Relaxed structures: Ga2AlPAs2

Biaxial strain was applied to Ga2AlPAs2 in the (11-20) plane. Positive strain is tensile. Indices refer to the conventional cell of the ordered crystal (P3m1). The atoms and the rest of the lattice relaxed, so that the only stress is the imposed one.

Ga2AlPAs2 (P3m1), relaxed in SCAN (VASP):
{"group": "P3m1", "cell": {"a": 3.954, "c": 9.696}, "sites": [["Al", "1a", 0, 0, 0.9932], ["As", "1a", 0, 0, 0.2464], ["As", "1c", "2/3", "1/3", 0.586], ["Ga", "1b", "1/3", "2/3", 0.6728], ["Ga", "1c", "2/3", "1/3", 0.3336], ["P", "1b", "1/3", "2/3", 0.918]]}

Ga2AlPAs2 (P3m1), relaxed in LDA (CP2K):
{"group": "P3m1", "cell": {"a": 3.929, "c": 9.62}, "sites": [["Al", "1a", 0, 0, 0.9933], ["As", "1a", 0, 0, 0.2468], ["As", "1c", "2/3", "1/3", 0.586], ["Ga", "1b", "1/3", "2/3", 0.6728], ["Ga", "1c", "2/3", "1/3", 0.3338], ["P", "1b", "1/3", "2/3", 0.9174]]}

Ga2AlPAs2 (P3m1), -1.5% biaxial strain in the (11-20) plane, relaxed in r2SCAN (our DFT code):
{"group": "Cm", "cell": {"a": 6.758, "b": 3.995, "c": 9.555, "beta": 90.0}, "sites": [["Al", "2a", 0.4989, 0.5, 0.9928], ["As", "2a", 0.001, 0, 0.2473], ["As", "2a", 0.168, 0.5, 0.5865], ["Ga", "2a", 0.1653, 0.5, 0.3332], ["Ga", "2a", 0.3323, 0, 0.6722], ["P", "2a", 0.3344, 0, 0.9181]]}

Ga2AlPAs2 (P3m1), -1.5% biaxial strain in the (11-20) plane, relaxed in PBEsol (our DFT code):
{"group": "Cm", "cell": {"a": 6.749, "b": 3.993, "c": 9.539, "beta": 90.0}, "sites": [["Al", "2a", 0.4987, 0.5, 0.9924], ["As", "2a", 0.0012, 0, 0.2474], ["As", "2a", 0.1681, 0.5, 0.5866], ["Ga", "2a", 0.1653, 0.5, 0.3331], ["Ga", "2a", 0.3322, 0, 0.6723], ["P", "2a", 0.3345, 0, 0.9181]]}

Ga2AlPAs2 (P3m1), -1.5% biaxial strain in the (11-20) plane, relaxed in SCAN (VASP):
{"group": "Cm", "cell": {"a": 6.746, "b": 3.991, "c": 9.551, "beta": 90.0}, "sites": [["Al", "2a", 0.4988, 0.5, 0.9926], ["As", "2a", 0.0008, 0, 0.2471], ["As", "2a", 0.1684, 0.5, 0.5866], ["Ga", "2a", 0.1649, 0.5, 0.3333], ["Ga", "2a", 0.3327, 0, 0.6719], ["P", "2a", 0.3345, 0, 0.9185]]}

Ga2AlPAs2 (P3m1), -1.5% biaxial strain in the (11-20) plane, relaxed in LDA (CP2K):
{"group": "Cm", "cell": {"a": 6.703, "b": 3.965, "c": 9.476, "beta": 90.0}, "sites": [["Al", "2a", 0.499, 0.5, 0.9926], ["As", "2a", 0.0011, 0, 0.2472], ["As", "2a", 0.168, 0.5, 0.5865], ["Ga", "2a", 0.1651, 0.5, 0.3331], ["Ga", "2a", 0.3322, 0, 0.6723], ["P", "2a", 0.3346, 0, 0.9183]]}

Ga2AlPAs2 (P3m1), -0.75% biaxial strain in the (11-20) plane, relaxed in r2SCAN (our DFT code):
{"group": "Cm", "cell": {"a": 6.809, "b": 3.977, "c": 9.627, "beta": 90.0}, "sites": [["Al", "2a", 0.4995, 0.5, 0.9931], ["As", "2a", 0.0005, 0, 0.2471], ["As", "2a", 0.1673, 0.5, 0.5863], ["Ga", "2a", 0.1661, 0.5, 0.3335], ["Ga", "2a", 0.3328, 0, 0.6724], ["P", "2a", 0.3338, 0, 0.9177]]}

Ga2AlPAs2 (P3m1), -0.75% biaxial strain in the (11-20) plane, relaxed in PBEsol (our DFT code):
{"group": "Cm", "cell": {"a": 6.8, "b": 3.974, "c": 9.611, "beta": 90.0}, "sites": [["Al", "2a", 0.4994, 0.5, 0.9928], ["As", "2a", 0.0006, 0, 0.2471], ["As", "2a", 0.1673, 0.5, 0.5863], ["Ga", "2a", 0.166, 0.5, 0.3335], ["Ga", "2a", 0.3328, 0, 0.6726], ["P", "2a", 0.3339, 0, 0.9177]]}

Ga2AlPAs2 (P3m1), -0.75% biaxial strain in the (11-20) plane, relaxed in SCAN (VASP):
{"group": "Cm", "cell": {"a": 6.798, "b": 3.973, "c": 9.623, "beta": 90.0}, "sites": [["Al", "2a", 0.0006, 0, 0.9928], ["As", "2a", 0.001, 0, 0.2466], ["As", "2a", 0.1659, 0.5, 0.5863], ["Ga", "2a", 0.1664, 0.5, 0.3334], ["Ga", "2a", 0.3311, 0, 0.6725], ["P", "2a", 0.335, 0, 0.9184]]}

Ga2AlPAs2 (P3m1), -0.75% biaxial strain in the (11-20) plane, relaxed in LDA (CP2K):
{"group": "Cm", "cell": {"a": 6.754, "b": 3.946, "c": 9.548, "beta": 90.0}, "sites": [["Al", "2a", 0.4996, 0.5, 0.993], ["As", "2a", 0.0005, 0, 0.247], ["As", "2a", 0.1673, 0.5, 0.5862], ["Ga", "2a", 0.1659, 0.5, 0.3335], ["Ga", "2a", 0.3328, 0, 0.6725], ["P", "2a", 0.334, 0, 0.9178]]}

Ga2AlPAs2 (P3m1), +0.75% biaxial strain in the (11-20) plane, relaxed in r2SCAN (our DFT code):
{"group": "Cm", "cell": {"a": 6.912, "b": 3.946, "c": 9.773, "beta": 90.0}, "sites": [["Al", "2a", 0.4995, 0.5, 0.0064], ["As", "2a", 0.0005, 0, 0.7533], ["As", "2a", 0.3339, 0, 0.4142], ["Ga", "2a", 0.1662, 0.5, 0.3271], ["Ga", "2a", 0.3328, 0, 0.6659], ["P", "2a", 0.1671, 0.5, 0.0831]]}

Ga2AlPAs2 (P3m1), +0.75% biaxial strain in the (11-20) plane, relaxed in PBEsol (our DFT code):
{"group": "Cm", "cell": {"a": 6.903, "b": 3.939, "c": 9.756, "beta": 90.0}, "sites": [["Al", "2a", 0.4995, 0.5, 0.0066], ["As", "2a", 0.0005, 0, 0.7533], ["As", "2a", 0.3339, 0, 0.4141], ["Ga", "2a", 0.1662, 0.5, 0.327], ["Ga", "2a", 0.3328, 0, 0.6659], ["P", "2a", 0.1671, 0.5, 0.0832]]}

Ga2AlPAs2 (P3m1), +0.75% biaxial strain in the (11-20) plane, relaxed in SCAN (VASP):
{"group": "Cm", "cell": {"a": 6.9, "b": 3.94, "c": 9.769, "beta": 90.0}, "sites": [["Al", "2a", 0.0011, 0, 0.0066], ["As", "2a", 0.3361, 0, 0.4142], ["As", "2a", 0.4965, 0.5, 0.7537], ["Ga", "2a", 0.1692, 0.5, 0.3269], ["Ga", "2a", 0.328, 0, 0.6663], ["P", "2a", 0.169, 0.5, 0.0823]]}

Ga2AlPAs2 (P3m1), +0.75% biaxial strain in the (11-20) plane, relaxed in LDA (CP2K):
{"group": "Cm", "cell": {"a": 6.856, "b": 3.913, "c": 9.692, "beta": 90.0}, "sites": [["Al", "2a", 0.4995, 0.5, 0.0065], ["As", "2a", 0.0005, 0, 0.7534], ["As", "2a", 0.3339, 0, 0.4142], ["Ga", "2a", 0.1662, 0.5, 0.327], ["Ga", "2a", 0.3327, 0, 0.6659], ["P", "2a", 0.1671, 0.5, 0.083]]}

Ga2AlPAs2 (P3m1), +1.5% biaxial strain in the (11-20) plane, relaxed in r2SCAN (our DFT code):
{"group": "Cm", "cell": {"a": 6.963, "b": 3.931, "c": 9.846, "beta": 90.0}, "sites": [["Al", "2a", 0.4992, 0.5, 0.0062], ["As", "2a", 0.0009, 0, 0.7535], ["As", "2a", 0.3344, 0, 0.4143], ["Ga", "2a", 0.1658, 0.5, 0.3269], ["Ga", "2a", 0.3323, 0, 0.6657], ["P", "2a", 0.1675, 0.5, 0.0834]]}

Ga2AlPAs2 (P3m1), +1.5% biaxial strain in the (11-20) plane, relaxed in PBEsol (our DFT code):
{"group": "Cm", "cell": {"a": 6.954, "b": 3.924, "c": 9.829, "beta": 90.0}, "sites": [["Al", "2a", 0.499, 0.5, 0.0064], ["As", "2a", 0.001, 0, 0.7535], ["As", "2a", 0.3345, 0, 0.4143], ["Ga", "2a", 0.1657, 0.5, 0.3267], ["Ga", "2a", 0.3322, 0, 0.6656], ["P", "2a", 0.1676, 0.5, 0.0835]]}

Ga2AlPAs2 (P3m1), +1.5% biaxial strain in the (11-20) plane, relaxed in SCAN (VASP):
{"group": "Cm", "cell": {"a": 6.952, "b": 3.924, "c": 9.841, "beta": 90.0}, "sites": [["Al", "2a", 0.4999, 0.5, 0.0067], ["As", "2a", 0.0034, 0, 0.7539], ["As", "2a", 0.3313, 0, 0.4143], ["Ga", "2a", 0.1621, 0.5, 0.3267], ["Ga", "2a", 0.3352, 0, 0.6654], ["P", "2a", 0.1681, 0.5, 0.0831]]}

Ga2AlPAs2 (P3m1), +1.5% biaxial strain in the (11-20) plane, relaxed in LDA (CP2K):
{"group": "Cm", "cell": {"a": 6.907, "b": 3.898, "c": 9.765, "beta": 90.0}, "sites": [["Al", "2a", 0.4991, 0.5, 0.0063], ["As", "2a", 0.001, 0, 0.7536], ["As", "2a", 0.3344, 0, 0.4144], ["Ga", "2a", 0.1657, 0.5, 0.3268], ["Ga", "2a", 0.3322, 0, 0.6656], ["P", "2a", 0.1675, 0.5, 0.0834]]}

Ga2AlPAs2 (P3m1), +1.5% biaxial strain in the (11-20) plane, other dimensions held, relaxed in r2SCAN (our DFT code):
{"group": "Cm", "cell": {"a": 6.963, "b": 3.961, "c": 9.846, "beta": 90.0}, "sites": [["Al", "2a", 0.4994, 0.5, 0.0063], ["As", "2a", 0.0006, 0, 0.7533], ["As", "2a", 0.334, 0, 0.4142], ["Ga", "2a", 0.1661, 0.5, 0.3271], ["Ga", "2a", 0.3327, 0, 0.6659], ["P", "2a", 0.1672, 0.5, 0.0832]]}

Ga2AlPAs2 (P3m1), +1.5% biaxial strain in the (11-20) plane, other dimensions held, relaxed in PBEsol (our DFT code):
{"group": "Cm", "cell": {"a": 6.954, "b": 3.956, "c": 9.829, "beta": 90.0}, "sites": [["Al", "2a", 0.4994, 0.5, 0.0066], ["As", "2a", 0.0006, 0, 0.7533], ["As", "2a", 0.3341, 0, 0.4141], ["Ga", "2a", 0.1661, 0.5, 0.3269], ["Ga", "2a", 0.3326, 0, 0.6658], ["P", "2a", 0.1672, 0.5, 0.0833]]}

Ga2AlPAs2 (P3m1), +1.5% biaxial strain in the (11-20) plane, other dimensions held, relaxed in SCAN (VASP):
{"group": "Cm", "cell": {"a": 6.952, "b": 3.954, "c": 9.841, "beta": 90.0}, "sites": [["Al", "2a", 0.4989, 0.5, 0.0064], ["As", "2a", 0.3364, 0, 0.4143], ["As", "2a", 0.4986, 0.5, 0.7535], ["Ga", "2a", 0.169, 0.5, 0.3271], ["Ga", "2a", 0.3304, 0, 0.6663], ["P", "2a", 0.1667, 0.5, 0.0824]]}

Ga2AlPAs2 (P3m1), +1.5% biaxial strain in the (11-20) plane, other dimensions held, relaxed in LDA (CP2K):
{"group": "Cm", "cell": {"a": 6.907, "b": 3.929, "c": 9.765, "beta": 90.0}, "sites": [["Al", "2a", 0.4994, 0.5, 0.0064], ["As", "2a", 0.0006, 0, 0.7534], ["As", "2a", 0.3341, 0, 0.4142], ["Ga", "2a", 0.1661, 0.5, 0.327], ["Ga", "2a", 0.3326, 0, 0.6658], ["P", "2a", 0.1672, 0.5, 0.0832]]}
